Tetragonal Ba2ZrSnO6 from first principles

Ba2ZrSnO6 was derived from Pb2ZrTiO6 (Amm2; itself made from PbTiO3 by substitution) by replacing Ti by Sn, then replacing Pb by Ba.

How was it computed?
Structure relaxed by PBEsol in the program VASP. Also run on that structure: the hybrid HSE06@PBE (GPAW). Relaxed separately: the machine-learned potential SevenNet-l3i5.

Computing times, on virtual CPUs of a shared server
Method | k-points | One run
PBEsol (VASP) | 7×5×5 | not given
LAK (VASP) | 7×5×5 | not given
HSE06@PBE (GPAW) | 4×3×3 | 3.4 min on 4 CPUs
SevenNet-l3i5 | n/a | 1.1 s on 1 CPU
One run is the wall time to compute the 10-atom cell from scratch, at fixed geometry with those k-points, plus any analysis of its bands, orbitals and charges, which differs between methods.

The HSE06@PBE k-mesh misses a band edge, which was reached by a step of 0.56 eV along the PBEsol bands.

Where are the atoms?
The crystal is tetragonal (P4/mmm). Its primitive cell in extended XYZ format, in Å:
10
Lattice="0 0 4.1816 0.0332 -5.8699 0 5.8699 0.0332 0" pbc="T T T"
O 5.791 -5.726 0
O 4.304 -1.326 2.091
O 4.321 -4.272 2.091
O 2.839 -2.807 0
O 1.374 -4.289 2.091
O 1.358 -1.343 2.091
Sn 5.791 -5.726 2.091
Zr 2.839 -2.807 2.091
Ba 5.774 -2.791 0
Ba 2.856 -5.742 0

What does the calculation predict?
Band gap (eV): PBEsol gives 3.23, HSE06@PBE gives 5.07
Formation energy (eV/atom): PBEsol gives −2.875, SevenNet-l3i5 gives −2.726
Volume per atom (Å³): PBEsol gives 14.41, SevenNet-l3i5 gives 15.02
Bulk modulus (GPa): SevenNet-l3i5 gives 147
Harmonic-mean electron mass (m_e): PBEsol gives 0.394

In PBEsol the gap is indirect; the valence edge is mainly O p; the conduction edge is mainly Sn s and Zr d.

What has been measured?
The measured band gap is 4.2 eV (Alammar et al., 2024; on samples of about this composition whose sites are disordered), while HSE06@PBE gives 5.07 eV.

What is known of its stability?
At 0 K, SevenNet-l3i5 finds no imaginary vibration in a supercell of 80 atoms.